Relaxed structures: InAl3P3As

One point defect at a time was put into InAl3P3As: P vacancy (next to 1 Al and 3 In); In-on-P antisite (next to 1 Al and 3 In); In vacancy. The perfect cell has 32 atoms. Its lattice was held, and the atoms relaxed.

InAl3P3As (R3m), relaxed in vdW-DF3-opt1 (Quantum ESPRESSO):
{"group": "R3m", "cell": {"a": 3.982, "c": 39.072}, "sites": [["Al", "3a", 0, 0, 0.2518], ["Al", "3a", 0, 0, 0.7493], ["Al", "3a", 0, 0, 0.9982], ["As", "3a", 0, 0, 0.0612], ["In", "3a", 0, 0, 0.5011], ["P", "3a", 0, 0, 0.3126], ["P", "3a", 0, 0, 0.5664], ["P", "3a", 0, 0, 0.8095]]}

A neutral P vacancy (next to 1 Al and 3 In) in InAl3P3As (R3m), 32-atom cell, relaxed in r2SCAN (our DFT code):
{"group": "R3m", "cell": {"a": 7.962, "c": 39.098}, "sites": [["Al", "3a", 0, 0, 0.2501], ["Al", "3a", 0, 0, 0.5015], ["Al", "3a", 0, 0, 0.7555], ["Al", "9b", 0, 0.5, 0.2483], ["Al", "9b", 0.1668, 0.3335, 0.835], ["Al", "9b", 0.1689, 0.3379, 0.082], ["As", "3a", 0, 0, 0.4386], ["As", "9b", 0.1692, 0.3384, 0.771], ["In", "3a", 0, 0, 0.0001], ["In", "9b", 0.1876, 0.3752, 0.3342], ["P", "3a", 0, 0, 0.1878], ["P", "3a", 0, 0, 0.9339], ["P", "9b", 0.1668, 0.3336, 0.5203], ["P", "9b", 0.1683, 0.3365, 0.2676], ["P", "9b", 0.1706, 0.3412, 0.0223]]}

A neutral P vacancy (next to 1 Al and 3 In) in InAl3P3As (R3m), 32-atom cell, relaxed in PBEsol (our DFT code):
{"group": "R3m", "cell": {"a": 7.948, "c": 38.971}, "sites": [["Al", "3a", 0, 0, 0.2503], ["Al", "3a", 0, 0, 0.5017], ["Al", "3a", 0, 0, 0.7519], ["Al", "9b", 0.0007, 0.5003, 0.5015], ["Al", "9b", 0.1668, 0.3336, 0.5818], ["Al", "9b", 0.1685, 0.337, 0.0822], ["As", "3a", 0, 0, 0.4387], ["As", "9b", 0.168, 0.3361, 0.7708], ["In", "3a", 0, 0, 0.0003], ["In", "9b", 0.1873, 0.3746, 0.3346], ["P", "3a", 0, 0, 0.1877], ["P", "3a", 0, 0, 0.9342], ["P", "9b", 0.1668, 0.3336, 0.5205], ["P", "9b", 0.1685, 0.3369, 0.268], ["P", "9b", 0.1707, 0.3414, 0.0222]]}

A neutral P vacancy (next to 1 Al and 3 In) in InAl3P3As (R3m), 32-atom cell, relaxed in vdW-DF3-opt1 (Quantum ESPRESSO):
{"group": "R3m", "cell": {"a": 7.963, "c": 39.072}, "sites": [["Al", "3a", 0, 0, 0.0017], ["Al", "3a", 0, 0, 0.2533], ["Al", "3a", 0, 0, 0.7504], ["Al", "9b", 0.0003, 0.5001, 0.0016], ["Al", "9b", 0.1668, 0.3337, 0.0817], ["Al", "9b", 0.1688, 0.3375, 0.582], ["As", "3a", 0, 0, 0.9387], ["As", "9b", 0.1688, 0.3376, 0.2709], ["In", "3a", 0, 0, 0.5004], ["In", "9b", 0.1887, 0.3774, 0.8345], ["P", "3a", 0, 0, 0.4341], ["P", "3a", 0, 0, 0.6879], ["P", "9b", 0.1668, 0.3336, 0.0205], ["P", "9b", 0.1685, 0.3369, 0.7678], ["P", "9b", 0.1711, 0.3422, 0.5221]]}

A neutral In-on-P antisite (next to 1 Al and 3 In) in InAl3P3As (R3m), 32-atom cell, spin-polarized, relaxed in r2SCAN (our DFT code):
{"group": "R3m", "cell": {"a": 7.962, "c": 39.098}, "sites": [["Al", "3a", 0, 0, 0.2469], ["Al", "3a", 0, 0, 0.5017], ["Al", "3a", 0, 0, 0.7606], ["Al", "9b", 0.1675, 0.3349, 0.0842], ["Al", "9b", 0.1675, 0.335, 0.5806], ["Al", "9b", 0.169, 0.3379, 0.8359], ["As", "3a", 0, 0, 0.4389], ["As", "9b", 0.1715, 0.3431, 0.7741], ["In", "3a", 0, 0, 0.6968], ["In", "3a", 0, 0, 0.999], ["In", "9b", 0.0068, 0.5034, 0.9953], ["P", "3a", 0, 0, 0.1878], ["P", "3a", 0, 0, 0.9335], ["P", "9b", 0.0025, 0.5012, 0.9311], ["P", "9b", 0.167, 0.334, 0.5202], ["P", "9b", 0.1677, 0.3355, 0.0235]]}

A neutral In-on-P antisite (next to 1 Al and 3 In) in InAl3P3As (R3m), 32-atom cell, spin-polarized, relaxed in PBEsol (our DFT code):
{"group": "R3m", "cell": {"a": 7.948, "c": 38.971}, "sites": [["Al", "3a", 0, 0, 0.2474], ["Al", "3a", 0, 0, 0.5018], ["Al", "3a", 0, 0, 0.762], ["Al", "9b", 0.1677, 0.3354, 0.5806], ["Al", "9b", 0.1679, 0.3357, 0.0837], ["Al", "9b", 0.1693, 0.3387, 0.8361], ["As", "3a", 0, 0, 0.4388], ["As", "9b", 0.1726, 0.3451, 0.774], ["In", "3a", 0, 0, 0.698], ["In", "3a", 0, 0, 0.9991], ["In", "9b", 0.0034, 0.5017, 0.9952], ["P", "3a", 0, 0, 0.1882], ["P", "3a", 0, 0, 0.9336], ["P", "9b", 0.0016, 0.5008, 0.931], ["P", "9b", 0.1672, 0.3343, 0.52], ["P", "9b", 0.1682, 0.3363, 0.023]]}

A neutral In vacancy in InAl3P3As (R3m), 32-atom cell, spin-polarized, relaxed in r2SCAN (our DFT code):
{"group": "R3m", "cell": {"a": 7.962, "c": 39.098}, "sites": [["Al", "3a", 0, 0, 0.2488], ["Al", "3a", 0, 0, 0.5008], ["Al", "3a", 0, 0, 0.7513], ["Al", "9b", 0.004, 0.502, 0.749], ["Al", "9b", 0.0053, 0.5027, 0.2489], ["Al", "9b", 0.167, 0.334, 0.8354], ["As", "3a", 0, 0, 0.4372], ["As", "9b", 0.1671, 0.3343, 0.7725], ["In", "9b", 0.0056, 0.5028, 0.0009], ["P", "3a", 0, 0, 0.188], ["P", "3a", 0, 0, 0.6911], ["P", "3a", 0, 0, 0.9299], ["P", "9b", 0.0006, 0.5003, 0.1876], ["P", "9b", 0.0007, 0.5004, 0.9348], ["P", "9b", 0.0337, 0.5168, 0.6889]]}

A neutral In vacancy in InAl3P3As (R3m), 32-atom cell, spin-polarized, relaxed in PBEsol (our DFT code):
{"group": "R3m", "cell": {"a": 7.948, "c": 38.971}, "sites": [["Al", "3a", 0, 0, 0.2493], ["Al", "3a", 0, 0, 0.5007], ["Al", "3a", 0, 0, 0.7512], ["Al", "9b", 0.0018, 0.5009, 0.2496], ["Al", "9b", 0.0054, 0.5027, 0.748], ["Al", "9b", 0.167, 0.334, 0.8357], ["As", "3a", 0, 0, 0.4363], ["As", "9b", 0.1675, 0.3349, 0.7724], ["In", "9b", 0.0093, 0.5046, 0.0013], ["P", "3a", 0, 0, 0.1882], ["P", "3a", 0, 0, 0.6909], ["P", "3a", 0, 0, 0.932], ["P", "9b", 0.0005, 0.5003, 0.9351], ["P", "9b", 0.0007, 0.5003, 0.1877], ["P", "9b", 0.0471, 0.5235, 0.6877]]}
